Triclinic Ba3As3P3N8O6 from first principles

Ba3As3P3N8O6 was built from Ba3P6N8O6 (P-3) by replacing 50% of the P by As in an ordered pattern. The last HSE06 run on this cell left a force of 0.08 eV/Å, so it isn't at rest in the electronic state that this run found.

Our DFT code relaxed the cell in HSE06, with our DFT code's soft PAW datasets, plane waves to 420 eV, Gaussian smearing of 0.02 eV, and energies, forces and stresses corrected to twice the k-points along each axis by r2SCAN's change. A copy was also relaxed with r2SCAN (our DFT code).

Computing times, on virtual CPUs of a shared AMD EPYC server
Method | k-points | One run
HSE06 (our DFT code) | 3×3×3 | 1.8 min on 2 CPUs
r2SCAN (our DFT code) | 3×3×3 | 92 s on 1 CPU
SCAN (VASP) | 3×3×3 | not given
MGGAC (VASP) | 3×3×3 | not given
DD-RSH-CAM+SOC (our DFT code) | 2×2×2 | 3.5 min on 4 CPUs
One run is the wall time to compute the 23-atom cell from scratch, at fixed geometry with those k-points, plus any analysis of its bands, orbitals and charges, which differs between methods. One run of DD-RSH-CAM+SOC (our DFT code) leaves out the run for its permittivity. Semilocal runs correct the energies, forces and stresses of HSE06 (our DFT code) for a coarse k-mesh, and a single run's time leaves them out.

The formation energy's elemental references include orthorhombic P. The HSE06 k-mesh is coarse, which can put its gap about 0.05 eV off.

The crystal is triclinic (P1). Its primitive cell in POSCAR format:
Ba3As3P3N8O6
1.0
7.5365 -0.0403 0.0078
-3.8031 6.6519 -0.0514
0.0065 -0.0464 6.4662
N O P As Ba
8 6 3 3 3
Direct
0.3424 0.6613 0.4237
0.656 0.3273 0.5688
0.6631 0.9612 0.5987
0.3226 0.035 0.3946
0.3172 0.3414 0.5858
0.7058 0.6831 0.385
0.0311 0.6882 0.625
0.9886 0.3095 0.3868
0.6273 0.9208 0.1852
0.3584 0.0892 0.8103
0.2975 0.3713 0.1757
0.696 0.6346 0.8457
0.0695 0.7007 0.1622
0.9278 0.2855 0.8414
0.6001 0.8208 0.3939
0.3951 0.1813 0.5967
0.2337 0.4049 0.3893
0.7692 0.601 0.61
0.1758 0.7737 0.3986
0.8274 0.2204 0.6021
0.9993 0.9976 0.0233
0.331 0.6558 0.8867
0.6651 0.3354 0.1106

At 0 K, HSE06 finds no imaginary vibration at the zone centre.

Method | Band gap (eV) | Formation energy (eV/atom) | Volume per atom (Å³) | Harmonic-mean electron mass (m_e)
HSE06 | 5.18 | −1.273 | 14.05 | n/a
r2SCAN | 4.12 | −1.377 | 14.02 | 0.569

In HSE06 the gap is nearly direct. The hybrid DD-RSH-CAM+SOC in our DFT code disagrees on the band gap, giving 6.57 eV.